Crystal record: K2BiIO6 (Fm-3m)

The starting structure is a calculated one from the Alexandria database (agm004923940).

VASP relaxed the cell in HSE06, with PBE PAW potentials (O, K_sv, I_GW, Bi_d), a 520 eV cutoff, Gaussian smearing of 0.02 eV, 25% exact exchange screened at 0.2 1/Å, and energies, forces and stresses corrected to twice the k-points along each axis by r2SCAN's change. That geometry also served for G0W0@HSE06 (VASP).

Computing times, on virtual CPUs of a shared Intel Xeon server
Method | k-points | One run
HSE06 (VASP) | 3×3×3 | 7.9 min on 2 CPUs
r2SCAN (VASP) | 6×6×6 | 2.5 min on 1 CPU
r2SCAN+D4 (VASP) | 6×6×6 | 4 min on 1 CPU
TASK (VASP) | 6×6×6 | 2.5 min on 1 CPU
PBE0 (VASP) | 3×3×3 | 2.3 min on 8 CPUs
G0W0@HSE06 (VASP) | 2×2×2 | 8 min on 8 CPUs
evGW0@r2SCAN (VASP) | 2×2×2 | 5.7 min on 4 CPUs
RPA@r2SCAN (VASP) | n/a | 1.9 h on 16 CPUs
One run is the wall time to compute the 10-atom cell from scratch, at fixed geometry with those k-points, plus any analysis of its bands, orbitals and charges, which differs between methods. Semilocal runs correct the energies, forces and stresses of HSE06 (VASP) and PBE0 (VASP) for a coarse k-mesh, and a single run's time leaves them out. The RPA's time for a cell covers about twenty starts of its program, on the primitive cell and several k-meshes, which count as one run.

The G0W0@HSE06 gap is rough, as its basis and k-mesh aren't fully converged. Spin-orbit coupling is left out of the properties listed below, though the crystal holds Bi and I. The formation energy's elemental references include the I2 molecule. The HSE06 k-mesh is coarse, which can put its gap about 0.05 eV off.

data_K2BiIO6
_symmetry_space_group_name_H-M 'Fm-3m'
_symmetry_Int_Tables_number 225
_cell_length_a 8.361
_cell_length_b 8.361
_cell_length_c 8.361
_cell_angle_alpha 90
_cell_angle_beta 90
_cell_angle_gamma 90
loop_
_atom_site_label
_atom_site_fract_x
_atom_site_fract_y
_atom_site_fract_z
O1 0 0 0.2759
K1 0.25 0.25 0.25
I1 0 0 0.5
Bi1 0 0 0

Property | HSE06 | G0W0@HSE06
Band gap (eV) | 2.37 | 3.11
Formation energy (eV/atom) | −1.076 | n/a
Volume per atom (Å³) | 14.61 | n/a

In HSE06 the gap is indirect. In Quantum ESPRESSO, PBEsol gives a band gap of 0.84 eV (while in VASP it gives 1.11 eV) and a formation energy of −1.090 eV/atom (while in VASP it gives −1.209 eV/atom). The self-consistent evGW0@r2SCAN in the program VASP gives a band gap of 2.97 eV. Local-orbital LDA in the program SIESTA disagrees on the band gap, giving 0.39 eV. PBEsol in the program VASP disagrees on the band gap, giving 1.11 eV. TASK in the program GPAW has no result, as it didn't converge within the allowed steps.

At 0 K, PBEsol in the program VASP finds a vibration that is very soft or unstable. The RPA's numerical error is about 5 meV per atom in a crystal with a clear gap and 15 in one without, or at times three times that, so it doesn't resolve smaller differences. In RPA@r2SCAN (VASP), at the HSE06 geometry, this crystal's formation energy from the elements is −1.188 eV/atom.